Relaxed structures: Sc7CoBr12

The amount of Hf in Sc7CoBr12 was varied, by putting it in place of one Sc atom (next to 5 Br and 1 Co) in cells of 40 and 20 atoms. In each cell the atoms and the lattice relaxed.

Hf substituting for Sc (next to 5 Br and 1 Co) in Sc7CoBr12 (R-3), 7.14% Hf, spin-polarized, relaxed in r2SCAN:
40
Lattice="0.0183 -8.0536 -6.4113 6.9522 -4.0211 6.3841 -6.9665 -4.0083 6.4078" pbc="T T T"
Co 0.016 -8.057 -6.392
Br 1.597 -9.567 -3.187
Br -2.126 -8.65 -3.224
Br 0.519 -5.885 -3.222
Sc -0.001 -8.035 -1.63
Br -1.576 -6.518 -0.055
Br -0.528 -10.164 -0.042
Br 2.106 -7.431 -0.043
Br 3.235 -11.108 0.075
Br -4.236 -9.286 0.058
Br 1.065 -3.754 0.057
Hf 5.592 -10.737 1.341
Sc -5.014 -11.542 1.353
Sc -0.479 -1.949 1.357
Sc 1.389 -9.412 1.824
Sc -1.907 -8.551 1.83
Sc 0.504 -6.122 1.828
Br -2.747 -10.811 3.121
Br 3.776 -9.043 3.098
Br -1.036 -4.264 3.108
Co -0.004 -8.028 3.186
Br 1.02 -11.8 3.29
Br -3.779 -7.048 3.276
Br 2.741 -5.251 3.281
Sc -0.509 -9.931 4.528
Sc 1.906 -7.514 4.533
Sc -1.407 -6.633 4.533
Sc 0.508 -14.168 5.031
Sc 5.053 -4.58 5.022
Sc -5.533 -5.411 5.054
Br 4.247 -6.813 6.314
Br -3.188 -4.973 6.334
Br -1.073 -12.392 6.381
Br 1.548 -9.549 6.432
Br -2.09 -8.635 6.434
Br 0.526 -5.925 6.436
Sc -0.004 -8.031 7.987
Br -0.523 -10.149 9.561
Br 2.082 -7.425 9.567
Br -1.575 -6.53 9.577

Hf substituting for Sc (next to 5 Br and 1 Co) in Sc7CoBr12 (R-3), 7.14% Hf, spin-polarized, relaxed in PBEsol:
40
Lattice="0.0158 -7.9398 -6.2938 6.8527 -3.9583 6.2621 -6.8688 -3.9494 6.2852" pbc="T T T"
Br 1.588 -9.454 -3.113
Br -2.133 -8.541 -3.143
Br 0.534 -5.766 -3.143
Sc -0.012 -7.911 -1.637
Br -0.534 -10.02 -0.07
Br 2.078 -7.323 -0.07
Br -1.562 -6.41 -0.072
Co 0.005 -0.009 0.016
Br 3.165 -10.937 0.065
Br -4.169 -9.134 0.055
Br 1.059 -3.717 0.057
Sc -4.935 -11.371 1.345
Hf 5.499 -10.569 1.345
Sc -0.473 -1.933 1.355
Sc 1.383 -9.287 1.761
Sc -1.898 -8.438 1.77
Sc 0.494 -6.015 1.768
Br 3.739 -8.908 3.038
Br -2.711 -10.671 3.064
Co -0.005 -7.914 3.125
Br -1.037 -4.196 3.056
Br 1.017 -11.638 3.21
Br -3.741 -6.951 3.203
Br 2.702 -5.16 3.208
Sc -0.502 -9.811 4.468
Sc 1.894 -7.396 4.471
Sc -1.404 -6.531 4.475
Sc 0.496 -13.946 4.913
Sc -5.442 -5.341 4.933
Sc 4.968 -4.512 4.911
Br 4.173 -6.725 6.199
Br -3.122 -4.902 6.216
Br -1.069 -12.183 6.252
Br 1.544 -9.43 6.315
Br -2.09 -8.514 6.315
Br 0.529 -5.81 6.315
Sc -0.006 -7.911 7.833
Br -0.531 -10.022 9.369
Br 2.076 -7.308 9.376
Br -1.57 -6.409 9.385

Hf substituting for Sc (next to 5 Br and 1 Co) in Sc7CoBr12 (R-3), 7.14% Hf, spin-polarized, relaxed in HSE06:
40
Lattice="0.0203 -8.0936 -6.4436 6.9792 -4.0418 6.4151 -6.9986 -4.0295 6.444" pbc="T T T"
Co 0.022 -8.103 -6.418
Br -2.146 -8.717 -3.272
Br 0.529 -5.898 -3.268
Br 1.611 -9.607 -3.227
Sc -0.017 -8.059 -1.669
Br -0.524 -10.203 -0.017
Br 2.105 -7.464 -0.019
Br -1.589 -6.551 -0.03
Br 3.27 -11.156 0.085
Br -4.254 -9.359 0.07
Br 1.058 -3.765 0.068
Sc -5.054 -11.61 1.361
Hf 5.634 -10.817 1.367
Sc -0.469 -1.944 1.364
Sc 1.376 -9.436 1.829
Sc -1.89 -8.585 1.839
Sc 0.501 -6.177 1.837
Br -2.767 -10.838 3.122
Br 3.774 -9.117 3.101
Br -1.013 -4.287 3.106
Co -0.004 -8.064 3.2
Br 1.002 -11.858 3.348
Br -3.785 -7.071 3.319
Br 2.757 -5.29 3.329
Sc -0.516 -9.958 4.52
Sc 1.902 -7.562 4.525
Sc -1.397 -6.669 4.524
Sc 0.503 -14.256 5.096
Sc -5.571 -5.432 5.113
Sc 5.084 -4.598 5.083
Br 4.274 -6.843 6.323
Br -3.212 -4.997 6.345
Br -1.081 -12.485 6.409
Br 1.524 -9.571 6.482
Br -2.068 -8.666 6.481
Br 0.517 -5.992 6.487
Sc -0.009 -8.072 8.024
Br -0.52 -10.159 9.598
Br 2.044 -7.474 9.606
Br -1.559 -6.597 9.619

Hf substituting for Sc (next to 5 Br and 1 Co) in Sc7CoBr12 (R-3), 14.3% Hf, spin-polarized, relaxed in r2SCAN:
20
Lattice="6.9508 4.0377 3.1633 -6.9838 4.0513 3.2183 -0.0048 -8.0412 3.1302" pbc="T T T"
Co 0 -0.001 0.024
Sc -0.483 -1.931 1.355
Sc 1.932 0.514 1.355
Hf -1.353 1.329 1.411
Br -1.068 -4.335 3.134
Br 4.225 1.258 3.107
Br -3.204 3.047 3.135
Br 1.574 -1.524 3.21
Br -2.203 -0.623 3.159
Br 0.54 2.243 3.161
Sc -0.064 0.075 4.66
Br -0.562 -2.075 6.306
Br 2.058 0.66 6.309
Br -1.621 1.567 6.32
Br 3.224 -2.993 6.404
Br -4.258 -1.218 6.418
Br 0.999 4.33 6.442
Sc 1.373 -1.334 8.132
Sc -1.934 -0.494 8.155
Sc 0.464 1.959 8.164

Hf substituting for Sc (next to 5 Br and 1 Co) in Sc7CoBr12 (R-3), 14.3% Hf, spin-polarized, relaxed in PBEsol:
20
Lattice="6.8555 3.9836 3.1043 -6.8824 3.9892 3.1559 -0.0086 -7.9239 3.0686" pbc="T T T"
Co 0.007 -0.009 0.018
Sc -0.475 -1.919 1.356
Sc 1.915 0.513 1.355
Hf -1.346 1.318 1.417
Br -1.069 -4.253 3.073
Br -2.203 -0.629 3.127
Br 4.164 1.224 3.053
Br 0.554 2.241 3.126
Br -3.131 3.001 3.074
Br 1.571 -1.523 3.171
Sc -0.069 0.081 4.545
Br -0.564 -2.048 6.155
Br 2.035 0.652 6.157
Br -1.604 1.559 6.18
Br 3.157 -2.946 6.278
Br -4.193 -1.185 6.296
Br 1.002 4.255 6.314
Sc 1.371 -1.326 7.953
Sc -1.92 -0.492 7.985
Sc 0.459 1.949 7.992

Hf substituting for Sc (next to 5 Br and 1 Co) in Sc7CoBr12 (R-3), 14.3% Hf, spin-polarized, relaxed in HSE06:
20
Lattice="6.9727 4.0458 3.1902 -7.0151 4.0756 3.2454 0.0047 -8.0847 3.1712" pbc="T T T"
Co -0.006 0.008 0.019
Sc -0.484 -1.91 1.344
Sc 1.918 0.511 1.346
Hf -1.363 1.344 1.38
Br 4.233 1.28 3.118
Br -3.24 3.049 3.146
Br -1.045 -4.371 3.163
Br 1.566 -1.518 3.208
Br -2.171 -0.599 3.16
Br 0.515 2.207 3.167
Sc -0.042 0.05 4.76
Br -0.553 -2.101 6.404
Br 2.075 0.653 6.41
Br -1.621 1.556 6.411
Br 3.247 -3.02 6.477
Br -4.268 -1.246 6.501
Br 0.974 4.351 6.528
Sc 1.36 -1.332 8.233
Sc -1.919 -0.502 8.24
Sc 0.465 1.938 8.25
